Relaxed structures: Ti3Pt3Ge2Si

Films of Ti3Pt3Ge2Si with (100) faces were cut to different thicknesses. Each has the bulk's composition, and bare surfaces. Indices refer to the conventional cell of the ordered crystal (I-4m2). On the cubic axes of the simpler crystal in which Si and Ge aren't told apart, (100) is of the type {110}. The in-plane lattice was held at the bulk's, and all atoms relaxed.

The (100) surface of Ti3Pt3Ge2Si (I-4m2), 4.2 Å film, relaxed in PBE (GPAW):
18
Lattice="4.2121 0 0 0 17.8862 0 0 0 15.1055" pbc="T T F"
Pt 0 13.896 5.734
Ge 2.106 15.461 5.69
Si 2.106 8.182 6.619
Pt 0 6.894 6.809
Ti 2.106 0.013 6.885
Ti 2.106 5.49 6.99
Ti 2.106 12.985 6.959
Ge 2.106 2.782 7.208
Pt 0 1.37 7.417
Pt 2.106 10.313 7.689
Ge 0 11.725 7.897
Ti 0 4.042 8.147
Ti 0 14.434 8.115
Ti 0 8.956 8.221
Pt 2.106 15.837 8.297
Si 0 17.125 8.487
Pt 2.106 4.953 9.371
Ge 0 6.518 9.415

The (100) surface of Ti3Pt3Ge2Si (I-4m2), 6.3 Å film, relaxed in PBE (GPAW):
27
Lattice="4.2121 0 0 0 17.8862 0 0 0 17.211" pbc="T T F"
Ge 2.106 15.038 6.327
Ge 2.106 2.991 6.395
Ti 2.106 5.852 6.477
Ti 2.106 17.825 6.49
Pt 0 1.415 6.643
Pt 0 7.423 6.623
Ti 2.106 12.08 6.568
Pt 0 13.473 6.617
Si 2.106 8.687 6.697
Ti 0 2.985 8.606
Pt 2.106 4.504 8.606
Ge 0 5.909 8.606
Ti 0 9.018 8.606
Pt 2.106 10.477 8.606
Ge 0 11.936 8.606
Ti 0 15.02 8.606
Pt 2.106 16.538 8.606
Si 0 17.867 8.606
Si 2.106 8.687 10.514
Pt 0 1.415 10.568
Pt 0 7.423 10.588
Ti 2.106 12.08 10.643
Pt 0 13.473 10.594
Ti 2.106 5.852 10.734
Ti 2.106 17.825 10.721
Ge 2.106 2.991 10.816
Ge 2.106 15.038 10.884

The (100) surface of Ti3Pt3Ge2Si (I-4m2), 8.4 Å film, relaxed in PBE (GPAW):
36
Lattice="4.2121 0 0 0 17.8862 0 0 0 19.3165" pbc="T T F"
Ge 2.106 2.992 6.419
Ge 2.106 14.871 6.424
Ti 2.106 5.979 6.521
Ti 2.106 17.831 6.486
Pt 0 1.423 6.611
Pt 0 7.519 6.615
Si 2.106 8.887 6.613
Ti 2.106 11.83 6.571
Pt 0 13.338 6.62
Ti 0 3.029 8.526
Pt 2.106 4.543 8.59
Ge 0 5.999 8.627
Ti 0 8.985 8.644
Ti 0 14.946 8.554
Pt 2.106 16.476 8.57
Si 0 17.874 8.556
Pt 2.106 10.429 8.695
Ge 0 11.913 8.67
Pt 0 1.486 10.622
Ge 2.106 2.97 10.647
Ti 2.106 0.042 10.672
Pt 0 7.533 10.746
Pt 0 13.486 10.726
Ge 2.106 14.942 10.689
Ti 2.106 6.003 10.763
Si 2.106 8.931 10.76
Ti 2.106 11.972 10.79
Ti 0 2.887 12.746
Pt 2.106 4.395 12.696
Pt 2.106 10.367 12.705
Pt 2.106 16.462 12.701
Si 0 17.83 12.703
Ti 0 8.887 12.831
Ti 0 14.922 12.796
Ge 0 5.928 12.892
Ge 0 11.935 12.897
